Relaxed structures: InGa5S6

In InGa5S6, one In atom in 4 was replaced by Al, Zn or Cd. All runs used one cell of 48 atoms, in which the atoms and the lattice relaxed.

InGa5S6 (P3m1), relaxed in r2SCAN+D3(BJ)-ATM:
{"group": "P3m1", "cell": {"a": 3.635, "c": 23.601}, "sites": [["Ga", "1a", 0, 0, 0.048], ["Ga", "1a", 0, 0, 0.9449], ["Ga", "1b", "1/3", "2/3", 0.6174], ["Ga", "1b", "1/3", "2/3", 0.7205], ["Ga", "1c", "2/3", "1/3", 0.3928], ["In", "1c", "2/3", "1/3", 0.282], ["S", "1a", 0, 0, 0.2266], ["S", "1a", 0, 0, 0.7645], ["S", "1b", "1/3", "2/3", 0.4372], ["S", "1b", "1/3", "2/3", 0.9007], ["S", "1c", "2/3", "1/3", 0.092], ["S", "1c", "2/3", "1/3", 0.5732]]}

Al substituting for In in InGa5S6 (P3m1), 1 in 4, relaxed in r2SCAN+D3(BJ):
{"group": "P3m1", "cell": {"a": 7.24, "c": 23.437}, "sites": [["Al", "1a", 0, 0, 0.2725], ["Ga", "1a", 0, 0, 0.3823], ["Ga", "1b", "1/3", "2/3", 0.0493], ["Ga", "1b", "1/3", "2/3", 0.9455], ["Ga", "1c", "2/3", "1/3", 0.6165], ["Ga", "1c", "2/3", "1/3", 0.7202], ["Ga", "3d", 0.0017, 0.5008, 0.3946], ["Ga", "3d", 0.1667, 0.3333, 0.6167], ["Ga", "3d", 0.1668, 0.3336, 0.7204], ["Ga", "3d", 0.3336, 0.1668, 0.9453], ["Ga", "3d", 0.3337, 0.1669, 0.049], ["In", "3d", 0.0049, 0.5025, 0.2838], ["S", "1a", 0, 0, 0.0935], ["S", "1a", 0, 0, 0.572], ["S", "1b", "1/3", "2/3", 0.2253], ["S", "1b", "1/3", "2/3", 0.7652], ["S", "1c", "2/3", "1/3", 0.4382], ["S", "1c", "2/3", "1/3", 0.9004], ["S", "3d", 0.0003, 0.5001, 0.5718], ["S", "3d", 0.1624, 0.3247, 0.4358], ["S", "3d", 0.1667, 0.3335, 0.9007], ["S", "3d", 0.3221, 0.161, 0.2295], ["S", "3d", 0.3334, 0.1667, 0.765], ["S", "3d", 0.5002, 0.0003, 0.0938]]}

Al substituting for In in InGa5S6 (P3m1), 1 in 4, relaxed in rVV10:
{"group": "P3m1", "cell": {"a": 7.39, "c": 23.393}, "sites": [["Al", "1a", 0, 0, 0.2706], ["Ga", "1a", 0, 0, 0.382], ["Ga", "1b", "1/3", "2/3", 0.0504], ["Ga", "1b", "1/3", "2/3", 0.9446], ["Ga", "1c", "2/3", "1/3", 0.6155], ["Ga", "1c", "2/3", "1/3", 0.7213], ["Ga", "3d", 0.002, 0.501, 0.3959], ["Ga", "3d", 0.1666, 0.3332, 0.6156], ["Ga", "3d", 0.1668, 0.3335, 0.7214], ["Ga", "3d", 0.3336, 0.1668, 0.9443], ["Ga", "3d", 0.3338, 0.1669, 0.05], ["In", "3d", 0.0051, 0.5026, 0.2829], ["S", "1a", 0, 0, 0.0952], ["S", "1a", 0, 0, 0.5702], ["S", "1b", "1/3", "2/3", 0.2236], ["S", "1b", "1/3", "2/3", 0.7669], ["S", "1c", "2/3", "1/3", 0.4402], ["S", "1c", "2/3", "1/3", 0.8986], ["S", "3d", 0.0003, 0.5001, 0.57], ["S", "3d", 0.1621, 0.3243, 0.4375], ["S", "3d", 0.1667, 0.3335, 0.8989], ["S", "3d", 0.3209, 0.1604, 0.2281], ["S", "3d", 0.3334, 0.1667, 0.7668], ["S", "3d", 0.5002, 0.0004, 0.0957]]}

Al substituting for In in InGa5S6 (P3m1), 1 in 4, relaxed in r2SCAN+D3(BJ)-ATM:
{"group": "P3m1", "cell": {"a": 7.247, "c": 23.561}, "sites": [["Al", "1a", 0, 0, 0.2728], ["Ga", "1a", 0, 0, 0.3822], ["Ga", "1b", "1/3", "2/3", 0.049], ["Ga", "1b", "1/3", "2/3", 0.9457], ["Ga", "1c", "2/3", "1/3", 0.6167], ["Ga", "1c", "2/3", "1/3", 0.72], ["Ga", "3d", 0.0017, 0.5008, 0.3944], ["Ga", "3d", 0.1667, 0.3333, 0.6169], ["Ga", "3d", 0.1668, 0.3336, 0.7201], ["Ga", "3d", 0.3335, 0.1668, 0.9455], ["Ga", "3d", 0.3337, 0.1668, 0.0488], ["In", "3d", 0.005, 0.5025, 0.2841], ["S", "1a", 0, 0, 0.093], ["S", "1a", 0, 0, 0.5725], ["S", "1b", "1/3", "2/3", 0.2259], ["S", "1b", "1/3", "2/3", 0.7646], ["S", "1c", "2/3", "1/3", 0.4378], ["S", "1c", "2/3", "1/3", 0.9009], ["S", "3d", 0.0002, 0.5001, 0.5723], ["S", "3d", 0.1624, 0.3248, 0.4353], ["S", "3d", 0.1667, 0.3335, 0.9011], ["S", "3d", 0.322, 0.161, 0.2302], ["S", "3d", 0.3334, 0.1667, 0.7644], ["S", "3d", 0.5001, 0.0003, 0.0933]]}

Zn substituting for In in InGa5S6 (P3m1), 1 in 4, spin-polarized, relaxed in r2SCAN+D3(BJ):
{"group": "P3m1", "cell": {"a": 7.27, "c": 23.181}, "sites": [["Ga", "1a", 0, 0, 0.3847], ["Ga", "1b", "1/3", "2/3", 0.0518], ["Ga", "1b", "1/3", "2/3", 0.9469], ["Ga", "1c", "2/3", "1/3", 0.615], ["Ga", "1c", "2/3", "1/3", 0.7199], ["Ga", "3d", 0.1667, 0.3333, 0.6153], ["Ga", "3d", 0.1667, 0.3335, 0.7201], ["Ga", "3d", 0.3332, 0.1666, 0.0516], ["Ga", "3d", 0.3332, 0.1666, 0.9468], ["Ga", "3d", 0.5001, 0.0001, 0.3922], ["In", "3d", 0.0021, 0.501, 0.2806], ["S", "1a", 0, 0, 0.0962], ["S", "1a", 0, 0, 0.5705], ["S", "1b", "1/3", "2/3", 0.2239], ["S", "1b", "1/3", "2/3", 0.765], ["S", "1c", "2/3", "1/3", 0.4375], ["S", "1c", "2/3", "1/3", 0.9019], ["S", "3d", 0.0004, 0.5002, 0.5703], ["S", "3d", 0.1639, 0.3279, 0.435], ["S", "3d", 0.1667, 0.3335, 0.9019], ["S", "3d", 0.3225, 0.1613, 0.2294], ["S", "3d", 0.3335, 0.1667, 0.7648], ["S", "3d", 0.5002, 0.0005, 0.0962], ["Zn", "1a", 0, 0, 0.2744]]}

Zn substituting for In in InGa5S6 (P3m1), 1 in 4, spin-polarized, relaxed in rVV10 (doubtful):
{"group": "P3m1", "cell": {"a": 7.424, "c": 23.117}, "sites": [["Ga", "1a", 0, 0, 0.3831], ["Ga", "1b", "1/3", "2/3", 0.0528], ["Ga", "1b", "1/3", "2/3", 0.9457], ["Ga", "1c", "2/3", "1/3", 0.6139], ["Ga", "1c", "2/3", "1/3", 0.721], ["Ga", "3d", 0.0024, 0.5012, 0.394], ["Ga", "3d", 0.1666, 0.3332, 0.6141], ["Ga", "3d", 0.1667, 0.3334, 0.7211], ["Ga", "3d", 0.3333, 0.1667, 0.9457], ["Ga", "3d", 0.3333, 0.1667, 0.0527], ["In", "3d", 0.5, 0, 0.2795], ["S", "1a", 0, 0, 0.098], ["S", "1a", 0, 0, 0.5685], ["S", "1b", "1/3", "2/3", 0.2231], ["S", "1b", "1/3", "2/3", 0.7668], ["S", "1c", "2/3", "1/3", 0.4387], ["S", "1c", "2/3", "1/3", 0.9], ["S", "3d", 0.0003, 0.5001, 0.5685], ["S", "3d", 0.1639, 0.3278, 0.4372], ["S", "3d", 0.1667, 0.3334, 0.9], ["S", "3d", 0.3224, 0.1612, 0.2274], ["S", "3d", 0.3334, 0.1667, 0.7667], ["S", "3d", 0.5002, 0.0003, 0.098], ["Zn", "1a", 0, 0, 0.2739]]}

Zn substituting for In in InGa5S6 (P3m1), 1 in 4, spin-polarized, relaxed in r2SCAN+D3(BJ)-ATM:
{"group": "P3m1", "cell": {"a": 7.278, "c": 23.298}, "sites": [["Ga", "1a", 0, 0, 0.3848], ["Ga", "1b", "1/3", "2/3", 0.0516], ["Ga", "1b", "1/3", "2/3", 0.9471], ["Ga", "1c", "2/3", "1/3", 0.6152], ["Ga", "1c", "2/3", "1/3", 0.7197], ["Ga", "3d", 0.1667, 0.3333, 0.6155], ["Ga", "3d", 0.1667, 0.3335, 0.7198], ["Ga", "3d", 0.3332, 0.1666, 0.0515], ["Ga", "3d", 0.3332, 0.1666, 0.9471], ["Ga", "3d", 0.5001, 0.0002, 0.392], ["In", "3d", 0.0022, 0.5011, 0.2807], ["S", "1a", 0, 0, 0.0958], ["S", "1a", 0, 0, 0.5709], ["S", "1b", "1/3", "2/3", 0.2244], ["S", "1b", "1/3", "2/3", 0.7645], ["S", "1c", "2/3", "1/3", 0.437], ["S", "1c", "2/3", "1/3", 0.9024], ["S", "3d", 0.0004, 0.5002, 0.5707], ["S", "3d", 0.164, 0.328, 0.4345], ["S", "3d", 0.1667, 0.3334, 0.9024], ["S", "3d", 0.3226, 0.1613, 0.2299], ["S", "3d", 0.3335, 0.1667, 0.7643], ["S", "3d", 0.5002, 0.0004, 0.0957], ["Zn", "1a", 0, 0, 0.2744]]}

Cd substituting for In in InGa5S6 (P3m1), 1 in 4, spin-polarized, relaxed in r2SCAN+D3(BJ):
{"group": "P3m1", "cell": {"a": 7.286, "c": 23.257}, "sites": [["Cd", "1a", 0, 0, 0.2824], ["Ga", "1a", 0, 0, 0.395], ["Ga", "1b", "1/3", "2/3", 0.0507], ["Ga", "1b", "1/3", "2/3", 0.9461], ["Ga", "1c", "2/3", "1/3", 0.616], ["Ga", "1c", "2/3", "1/3", 0.7205], ["Ga", "3d", 0.1667, 0.3334, 0.7206], ["Ga", "3d", 0.1667, 0.3334, 0.6161], ["Ga", "3d", 0.333, 0.1665, 0.0507], ["Ga", "3d", 0.3332, 0.1666, 0.9462], ["Ga", "3d", 0.5006, 0.0013, 0.391], ["In", "3d", 0.5007, 0.0014, 0.2788], ["S", "1a", 0, 0, 0.0949], ["S", "1a", 0, 0, 0.5716], ["S", "1b", "1/3", "2/3", 0.2242], ["S", "1b", "1/3", "2/3", 0.7651], ["S", "1c", "2/3", "1/3", 0.4368], ["S", "1c", "2/3", "1/3", 0.9016], ["S", "3d", 0.0001, 0.5001, 0.5715], ["S", "3d", 0.1667, 0.3334, 0.9015], ["S", "3d", 0.168, 0.3359, 0.4369], ["S", "3d", 0.3324, 0.1662, 0.2253], ["S", "3d", 0.3334, 0.1667, 0.765], ["S", "3d", 0.5001, 0.0002, 0.0947]]}

Cd substituting for In in InGa5S6 (P3m1), 1 in 4, spin-polarized, relaxed in rVV10 (doubtful):
{"group": "P3m1", "cell": {"a": 7.441, "c": 23.181}, "sites": [["Cd", "1a", 0, 0, 0.2809], ["Ga", "1a", 0, 0, 0.3932], ["Ga", "1b", "1/3", "2/3", 0.0517], ["Ga", "1b", "1/3", "2/3", 0.9449], ["Ga", "1c", "2/3", "1/3", 0.6149], ["Ga", "1c", "2/3", "1/3", 0.7216], ["Ga", "3d", 0.0013, 0.5006, 0.3929], ["Ga", "3d", 0.1667, 0.3334, 0.6149], ["Ga", "3d", 0.1667, 0.3334, 0.7216], ["Ga", "3d", 0.3331, 0.1665, 0.0518], ["Ga", "3d", 0.3333, 0.1666, 0.945], ["In", "3d", 0.5014, 0.0029, 0.2778], ["S", "1a", 0, 0, 0.0968], ["S", "1a", 0, 0, 0.5697], ["S", "1b", "1/3", "2/3", 0.2232], ["S", "1b", "1/3", "2/3", 0.767], ["S", "1c", "2/3", "1/3", 0.4382], ["S", "1c", "2/3", "1/3", 0.8997], ["S", "3d", 0, 0.5, 0.5696], ["S", "3d", 0.1666, 0.3333, 0.8996], ["S", "3d", 0.1677, 0.3353, 0.4393], ["S", "3d", 0.3331, 0.1666, 0.2232], ["S", "3d", 0.3333, 0.1666, 0.767], ["S", "3d", 0.5, 0.0001, 0.0966]]}

Cd substituting for In in InGa5S6 (P3m1), 1 in 4, spin-polarized, relaxed in r2SCAN+D3(BJ)-ATM:
{"group": "P3m1", "cell": {"a": 7.294, "c": 23.368}, "sites": [["Cd", "1a", 0, 0, 0.2825], ["Ga", "1a", 0, 0, 0.395], ["Ga", "1b", "1/3", "2/3", 0.0505], ["Ga", "1b", "1/3", "2/3", 0.9463], ["Ga", "1c", "2/3", "1/3", 0.6162], ["Ga", "1c", "2/3", "1/3", 0.7203], ["Ga", "3d", 0.1667, 0.3334, 0.7204], ["Ga", "3d", 0.1667, 0.3334, 0.6163], ["Ga", "3d", 0.333, 0.1665, 0.0505], ["Ga", "3d", 0.3332, 0.1666, 0.9464], ["Ga", "3d", 0.5007, 0.0014, 0.3907], ["In", "3d", 0.5007, 0.0013, 0.279], ["S", "1a", 0, 0, 0.0945], ["S", "1a", 0, 0, 0.572], ["S", "1b", "1/3", "2/3", 0.2247], ["S", "1b", "1/3", "2/3", 0.7646], ["S", "1c", "2/3", "1/3", 0.4364], ["S", "1c", "2/3", "1/3", 0.9021], ["S", "3d", 0.0001, 0.5001, 0.5719], ["S", "3d", 0.1667, 0.3334, 0.9019], ["S", "3d", 0.168, 0.336, 0.4365], ["S", "3d", 0.3325, 0.1662, 0.2258], ["S", "3d", 0.3334, 0.1667, 0.7646], ["S", "3d", 0.5001, 0.0002, 0.0943]]}
